Relaxed structures: ZrTi2N3

In ZrTi2N3, one Zr atom in 8 was replaced by Hf, Pb or Bi. All runs used one cell of 48 atoms, in which the atoms and the lattice relaxed.

ZrTi2N3 (P-3m1), relaxed in HSE06:
{"group": "P-3m1", "cell": {"a": 3.061, "c": 15.021}, "sites": [["N", "2c", 0, 0, 0.2371], ["N", "2d", "1/3", "2/3", 0.4215], ["N", "2d", "1/3", "2/3", 0.9207], ["Ti", "1a", 0, 0, 0], ["Ti", "1b", 0, 0, 0.5], ["Ti", "2d", "1/3", "2/3", 0.1589], ["Zr", "2d", "1/3", "2/3", 0.6706]]}

Hf substituting for Zr in ZrTi2N3 (P-3m1), 1 in 8, relaxed in r2SCAN:
{"group": "P3m1", "cell": {"a": 6.165, "c": 15.064}, "sites": [["Hf", "1a", 0, 0, 0.3295], ["N", "1a", 0, 0, 0.0796], ["N", "1a", 0, 0, 0.5788], ["N", "1b", "1/3", "2/3", 0.2378], ["N", "1b", "1/3", "2/3", 0.7622], ["N", "1c", "2/3", "1/3", 0.4209], ["N", "1c", "2/3", "1/3", 0.9208], ["N", "3d", 0.0004, 0.5002, 0.5785], ["N", "3d", 0.1646, 0.3292, 0.4196], ["N", "3d", 0.1666, 0.3332, 0.9208], ["N", "3d", 0.3292, 0.1646, 0.2391], ["N", "3d", 0.3332, 0.1666, 0.7622], ["N", "3d", 0.5002, 0.0004, 0.0798], ["Ti", "1a", 0, 0, 0.8412], ["Ti", "1b", "1/3", "2/3", 0.0003], ["Ti", "1b", "1/3", "2/3", 0.4997], ["Ti", "1c", "2/3", "1/3", 0.1593], ["Ti", "3d", 0, 0.5, 0.8411], ["Ti", "3d", 0.1669, 0.3338, 0.159], ["Ti", "3d", 0.3337, 0.1668, 0.4999], ["Ti", "3d", 0.3337, 0.1669, 0.0003], ["Zr", "1c", "2/3", "1/3", 0.6701], ["Zr", "3d", 0.1668, 0.3335, 0.6703], ["Zr", "3d", 0.5, 0, 0.3295]]}

Hf substituting for Zr in ZrTi2N3 (P-3m1), 1 in 8, relaxed in PBEsol:
{"group": "P3m1", "cell": {"a": 6.121, "c": 14.963}, "sites": [["Hf", "1a", 0, 0, 0.3294], ["N", "1a", 0, 0, 0.0795], ["N", "1a", 0, 0, 0.5786], ["N", "1b", "1/3", "2/3", 0.2374], ["N", "1b", "1/3", "2/3", 0.7626], ["N", "1c", "2/3", "1/3", 0.4211], ["N", "1c", "2/3", "1/3", 0.9208], ["N", "3d", 0.0004, 0.5002, 0.5784], ["N", "3d", 0.1649, 0.3299, 0.42], ["N", "3d", 0.1666, 0.3332, 0.9208], ["N", "3d", 0.3299, 0.1649, 0.2385], ["N", "3d", 0.3333, 0.1666, 0.7625], ["N", "3d", 0.5002, 0.0004, 0.0796], ["Ti", "1a", 0, 0, 0.8413], ["Ti", "1b", "1/3", "2/3", 0.0002], ["Ti", "1b", "1/3", "2/3", 0.4996], ["Ti", "1c", "2/3", "1/3", 0.1592], ["Ti", "3d", 0, 0.5, 0.8412], ["Ti", "3d", 0.1669, 0.3337, 0.1588], ["Ti", "3d", 0.3336, 0.1668, 0.0003], ["Ti", "3d", 0.3337, 0.1668, 0.4999], ["Zr", "1c", "2/3", "1/3", 0.6703], ["Zr", "3d", 0.1667, 0.3335, 0.6704], ["Zr", "3d", 0.5, 0, 0.3294]]}

Hf substituting for Zr in ZrTi2N3 (P-3m1), 1 in 8, relaxed in r2SCAN+rVV10:
{"group": "P3m1", "cell": {"a": 6.152, "c": 15.04}, "sites": [["Hf", "1a", 0, 0, 0.3295], ["N", "1a", 0, 0, 0.0796], ["N", "1a", 0, 0, 0.5787], ["N", "1b", "1/3", "2/3", 0.2376], ["N", "1b", "1/3", "2/3", 0.7624], ["N", "1c", "2/3", "1/3", 0.4211], ["N", "1c", "2/3", "1/3", 0.9208], ["N", "3d", 0.0004, 0.5002, 0.5784], ["N", "3d", 0.1646, 0.3292, 0.4197], ["N", "3d", 0.1666, 0.3332, 0.9208], ["N", "3d", 0.3292, 0.1646, 0.2389], ["N", "3d", 0.3332, 0.1666, 0.7624], ["N", "3d", 0.5002, 0.0004, 0.0797], ["Ti", "1a", 0, 0, 0.8412], ["Ti", "1b", "1/3", "2/3", 0.0003], ["Ti", "1b", "1/3", "2/3", 0.4996], ["Ti", "1c", "2/3", "1/3", 0.1593], ["Ti", "3d", 0, 0.5, 0.8411], ["Ti", "3d", 0.1669, 0.3337, 0.159], ["Ti", "3d", 0.3337, 0.1668, 0.4999], ["Ti", "3d", 0.3337, 0.1669, 0.0003], ["Zr", "1c", "2/3", "1/3", 0.6702], ["Zr", "3d", 0.1668, 0.3335, 0.6703], ["Zr", "3d", 0.5, 0, 0.3295]]}

Hf substituting for Zr in ZrTi2N3 (P-3m1), 1 in 8, relaxed in HSE06:
{"group": "P3m1", "cell": {"a": 6.123, "c": 15.001}, "sites": [["Hf", "1a", 0, 0, 0.3294], ["N", "1a", 0, 0, 0.0795], ["N", "1a", 0, 0, 0.5784], ["N", "1b", "1/3", "2/3", 0.2371], ["N", "1b", "1/3", "2/3", 0.7629], ["N", "1c", "2/3", "1/3", 0.4215], ["N", "1c", "2/3", "1/3", 0.9208], ["N", "3d", 0.0003, 0.5001, 0.5782], ["N", "3d", 0.165, 0.33, 0.4203], ["N", "3d", 0.1666, 0.3332, 0.9208], ["N", "3d", 0.3299, 0.1649, 0.2382], ["N", "3d", 0.3332, 0.1666, 0.7629], ["N", "3d", 0.5001, 0.0003, 0.0796], ["Ti", "1a", 0, 0, 0.8412], ["Ti", "1b", "1/3", "2/3", 0.0004], ["Ti", "1b", "1/3", "2/3", 0.4998], ["Ti", "1c", "2/3", "1/3", 0.1591], ["Ti", "3d", 0.0001, 0.5, 0.841], ["Ti", "3d", 0.167, 0.334, 0.1589], ["Ti", "3d", 0.3338, 0.1669, 0.0003], ["Ti", "3d", 0.3339, 0.1669, 0.4999], ["Zr", "1c", "2/3", "1/3", 0.6702], ["Zr", "3d", 0, 0.5, 0.3294], ["Zr", "3d", 0.1668, 0.3336, 0.6705]]}

Pb substituting for Zr in ZrTi2N3 (P-3m1), 1 in 8, relaxed in r2SCAN:
{"group": "P3m1", "cell": {"a": 6.181, "c": 15.258}, "sites": [["N", "1a", 0, 0, 0.0772], ["N", "1a", 0, 0, 0.5816], ["N", "1b", "1/3", "2/3", 0.2367], ["N", "1b", "1/3", "2/3", 0.7637], ["N", "1c", "2/3", "1/3", 0.422], ["N", "1c", "2/3", "1/3", 0.919], ["N", "3d", 0.0024, 0.5012, 0.0762], ["N", "3d", 0.1664, 0.3327, 0.9195], ["N", "3d", 0.1761, 0.3522, 0.4294], ["N", "3d", 0.3323, 0.1662, 0.763], ["N", "3d", 0.3521, 0.1761, 0.2296], ["N", "3d", 0.5016, 0.0032, 0.5822], ["Pb", "1a", 0, 0, 0.3295], ["Ti", "1a", 0, 0, 0.8413], ["Ti", "1b", "1/3", "2/3", 0.508], ["Ti", "1b", "1/3", "2/3", 0.9984], ["Ti", "1c", "2/3", "1/3", 0.1511], ["Ti", "3d", 0.0002, 0.5001, 0.8412], ["Ti", "3d", 0.1704, 0.3408, 0.1559], ["Ti", "3d", 0.3341, 0.1671, 0.9976], ["Ti", "3d", 0.3409, 0.1705, 0.5032], ["Zr", "1c", "2/3", "1/3", 0.6726], ["Zr", "3d", 0.0002, 0.5001, 0.3294], ["Zr", "3d", 0.1674, 0.3347, 0.6724]]}

Pb substituting for Zr in ZrTi2N3 (P-3m1), 1 in 8, relaxed in PBEsol:
{"group": "P3m1", "cell": {"a": 6.136, "c": 15.153}, "sites": [["N", "1a", 0, 0, 0.0771], ["N", "1a", 0, 0, 0.5812], ["N", "1b", "1/3", "2/3", 0.2365], ["N", "1b", "1/3", "2/3", 0.7639], ["N", "1c", "2/3", "1/3", 0.4222], ["N", "1c", "2/3", "1/3", 0.9191], ["N", "3d", 0.0023, 0.5011, 0.076], ["N", "3d", 0.1664, 0.3328, 0.9195], ["N", "3d", 0.1757, 0.3513, 0.4294], ["N", "3d", 0.3326, 0.1663, 0.7634], ["N", "3d", 0.3514, 0.1757, 0.2294], ["N", "3d", 0.5013, 0.0027, 0.5822], ["Pb", "1a", 0, 0, 0.3294], ["Ti", "1a", 0, 0, 0.8414], ["Ti", "1b", "1/3", "2/3", 0.5083], ["Ti", "1b", "1/3", "2/3", 0.9985], ["Ti", "1c", "2/3", "1/3", 0.1505], ["Ti", "3d", 0, 0.5, 0.8413], ["Ti", "3d", 0.1702, 0.3405, 0.1557], ["Ti", "3d", 0.3342, 0.1671, 0.9976], ["Ti", "3d", 0.3404, 0.1702, 0.5033], ["Zr", "1c", "2/3", "1/3", 0.6726], ["Zr", "3d", 0.0001, 0.5001, 0.3294], ["Zr", "3d", 0.1671, 0.3343, 0.6726]]}

Pb substituting for Zr in ZrTi2N3 (P-3m1), 1 in 8, relaxed in r2SCAN+rVV10:
{"group": "P3m1", "cell": {"a": 6.167, "c": 15.235}, "sites": [["N", "1a", 0, 0, 0.0772], ["N", "1a", 0, 0, 0.5814], ["N", "1b", "1/3", "2/3", 0.2365], ["N", "1b", "1/3", "2/3", 0.7638], ["N", "1c", "2/3", "1/3", 0.4222], ["N", "1c", "2/3", "1/3", 0.9191], ["N", "3d", 0.0023, 0.5012, 0.0761], ["N", "3d", 0.1664, 0.3328, 0.9195], ["N", "3d", 0.1759, 0.3517, 0.4295], ["N", "3d", 0.3324, 0.1662, 0.7632], ["N", "3d", 0.3517, 0.1759, 0.2295], ["N", "3d", 0.5016, 0.0032, 0.5821], ["Pb", "1a", 0, 0, 0.3295], ["Ti", "1a", 0, 0, 0.8413], ["Ti", "1b", "1/3", "2/3", 0.5081], ["Ti", "1b", "1/3", "2/3", 0.9984], ["Ti", "1c", "2/3", "1/3", 0.1509], ["Ti", "3d", 0.0002, 0.5001, 0.8412], ["Ti", "3d", 0.1703, 0.3405, 0.1559], ["Ti", "3d", 0.334, 0.167, 0.9976], ["Ti", "3d", 0.3406, 0.1703, 0.5032], ["Zr", "1c", "2/3", "1/3", 0.6727], ["Zr", "3d", 0.0002, 0.5001, 0.3294], ["Zr", "3d", 0.1673, 0.3346, 0.6725]]}

Pb substituting for Zr in ZrTi2N3 (P-3m1), 1 in 8, relaxed in HSE06:
{"group": "P3m1", "cell": {"a": 6.136, "c": 15.204}, "sites": [["N", "1a", 0, 0, 0.077], ["N", "1a", 0, 0, 0.5811], ["N", "1b", "1/3", "2/3", 0.236], ["N", "1b", "1/3", "2/3", 0.7647], ["N", "1c", "2/3", "1/3", 0.4225], ["N", "1c", "2/3", "1/3", 0.9188], ["N", "3d", 0.0028, 0.5014, 0.0762], ["N", "3d", 0.1663, 0.3326, 0.9195], ["N", "3d", 0.1758, 0.3517, 0.4304], ["N", "3d", 0.3321, 0.166, 0.7637], ["N", "3d", 0.3513, 0.1757, 0.2284], ["N", "3d", 0.5019, 0.0038, 0.5816], ["Pb", "1a", 0, 0, 0.3296], ["Ti", "1a", 0, 0, 0.8416], ["Ti", "1b", "1/3", "2/3", 0.5086], ["Ti", "1b", "1/3", "2/3", 0.9981], ["Ti", "1c", "2/3", "1/3", 0.1502], ["Ti", "3d", 0.171, 0.342, 0.1561], ["Ti", "3d", 0.3352, 0.1676, 0.9973], ["Ti", "3d", 0.3416, 0.1708, 0.5033], ["Ti", "3d", 0.5001, 0.0002, 0.8413], ["Zr", "1c", "2/3", "1/3", 0.6728], ["Zr", "3d", 0.0005, 0.5003, 0.3292], ["Zr", "3d", 0.1676, 0.3353, 0.6726]]}

Bi substituting for Zr in ZrTi2N3 (P-3m1), 1 in 8, relaxed in r2SCAN:
{"group": "P3m1", "cell": {"a": 6.189, "c": 15.203}, "sites": [["Bi", "1a", 0, 0, 0.3292], ["N", "1a", 0, 0, 0.0777], ["N", "1a", 0, 0, 0.5812], ["N", "1b", "1/3", "2/3", 0.2368], ["N", "1b", "1/3", "2/3", 0.7632], ["N", "1c", "2/3", "1/3", 0.4219], ["N", "1c", "2/3", "1/3", 0.9194], ["N", "3d", 0.0008, 0.5004, 0.0768], ["N", "3d", 0.1663, 0.3326, 0.9198], ["N", "3d", 0.173, 0.3459, 0.4267], ["N", "3d", 0.3323, 0.1662, 0.7627], ["N", "3d", 0.346, 0.173, 0.2322], ["N", "3d", 0.5009, 0.0018, 0.5816], ["Ti", "1a", 0, 0, 0.8413], ["Ti", "1b", "1/3", "2/3", 0.5064], ["Ti", "1b", "1/3", "2/3", 0.9989], ["Ti", "1c", "2/3", "1/3", 0.1529], ["Ti", "3d", 0.0004, 0.5002, 0.8411], ["Ti", "3d", 0.1713, 0.3426, 0.1557], ["Ti", "3d", 0.3347, 0.1674, 0.9984], ["Ti", "3d", 0.3423, 0.1712, 0.5032], ["Zr", "1c", "2/3", "1/3", 0.6721], ["Zr", "3d", 0.0002, 0.5001, 0.3295], ["Zr", "3d", 0.1674, 0.3348, 0.6719]]}

Bi substituting for Zr in ZrTi2N3 (P-3m1), 1 in 8, relaxed in PBEsol:
{"group": "P3m1", "cell": {"a": 6.145, "c": 15.102}, "sites": [["Bi", "1a", 0, 0, 0.3292], ["N", "1a", 0, 0, 0.0776], ["N", "1a", 0, 0, 0.5809], ["N", "1b", "1/3", "2/3", 0.2366], ["N", "1b", "1/3", "2/3", 0.7635], ["N", "1c", "2/3", "1/3", 0.4221], ["N", "1c", "2/3", "1/3", 0.9195], ["N", "3d", 0.0009, 0.5005, 0.0765], ["N", "3d", 0.1663, 0.3326, 0.9198], ["N", "3d", 0.173, 0.346, 0.4272], ["N", "3d", 0.3325, 0.1663, 0.7632], ["N", "3d", 0.346, 0.173, 0.2315], ["N", "3d", 0.5008, 0.0016, 0.5817], ["Ti", "1a", 0, 0, 0.8413], ["Ti", "1b", "1/3", "2/3", 0.5064], ["Ti", "1b", "1/3", "2/3", 0.9987], ["Ti", "1c", "2/3", "1/3", 0.1527], ["Ti", "3d", 0.0002, 0.5001, 0.8412], ["Ti", "3d", 0.171, 0.3421, 0.1555], ["Ti", "3d", 0.3347, 0.1673, 0.9983], ["Ti", "3d", 0.3417, 0.1709, 0.5033], ["Zr", "1c", "2/3", "1/3", 0.6722], ["Zr", "3d", 0.0002, 0.5001, 0.3295], ["Zr", "3d", 0.1672, 0.3344, 0.6721]]}

Bi substituting for Zr in ZrTi2N3 (P-3m1), 1 in 8, relaxed in r2SCAN+rVV10:
{"group": "P3m1", "cell": {"a": 6.176, "c": 15.178}, "sites": [["Bi", "1a", 0, 0, 0.3292], ["N", "1a", 0, 0, 0.0777], ["N", "1a", 0, 0, 0.581], ["N", "1b", "1/3", "2/3", 0.2367], ["N", "1b", "1/3", "2/3", 0.7634], ["N", "1c", "2/3", "1/3", 0.422], ["N", "1c", "2/3", "1/3", 0.9194], ["N", "3d", 0.0008, 0.5004, 0.0768], ["N", "3d", 0.1663, 0.3326, 0.9198], ["N", "3d", 0.1728, 0.3456, 0.4268], ["N", "3d", 0.3324, 0.1662, 0.7629], ["N", "3d", 0.3457, 0.1729, 0.2321], ["N", "3d", 0.5009, 0.0018, 0.5815], ["Ti", "1a", 0, 0, 0.8412], ["Ti", "1b", "1/3", "2/3", 0.5064], ["Ti", "1b", "1/3", "2/3", 0.9989], ["Ti", "1c", "2/3", "1/3", 0.1528], ["Ti", "3d", 0.0004, 0.5002, 0.8411], ["Ti", "3d", 0.1711, 0.3423, 0.1557], ["Ti", "3d", 0.3346, 0.1673, 0.9984], ["Ti", "3d", 0.342, 0.171, 0.5032], ["Zr", "1c", "2/3", "1/3", 0.6721], ["Zr", "3d", 0.0002, 0.5001, 0.3295], ["Zr", "3d", 0.1674, 0.3347, 0.672]]}

Bi substituting for Zr in ZrTi2N3 (P-3m1), 1 in 8, relaxed in HSE06:
{"group": "P3m1", "cell": {"a": 6.148, "c": 15.134}, "sites": [["Bi", "1a", 0, 0, 0.3292], ["N", "1a", 0, 0, 0.0777], ["N", "1a", 0, 0, 0.5806], ["N", "1b", "1/3", "2/3", 0.2363], ["N", "1b", "1/3", "2/3", 0.764], ["N", "1c", "2/3", "1/3", 0.4223], ["N", "1c", "2/3", "1/3", 0.9194], ["N", "3d", 0.0007, 0.5004, 0.0769], ["N", "3d", 0.1662, 0.3325, 0.9198], ["N", "3d", 0.1728, 0.3455, 0.427], ["N", "3d", 0.3322, 0.1661, 0.7634], ["N", "3d", 0.3452, 0.1726, 0.2317], ["N", "3d", 0.5009, 0.0018, 0.5809], ["Ti", "1a", 0, 0, 0.8414], ["Ti", "1b", "1/3", "2/3", 0.507], ["Ti", "1b", "1/3", "2/3", 0.9993], ["Ti", "1c", "2/3", "1/3", 0.1521], ["Ti", "3d", 0.0003, 0.5001, 0.8411], ["Ti", "3d", 0.1719, 0.3437, 0.1559], ["Ti", "3d", 0.3357, 0.1679, 0.9984], ["Ti", "3d", 0.3431, 0.1715, 0.503], ["Zr", "1c", "2/3", "1/3", 0.6718], ["Zr", "3d", 0.0003, 0.5002, 0.3294], ["Zr", "3d", 0.1676, 0.3353, 0.6721]]}
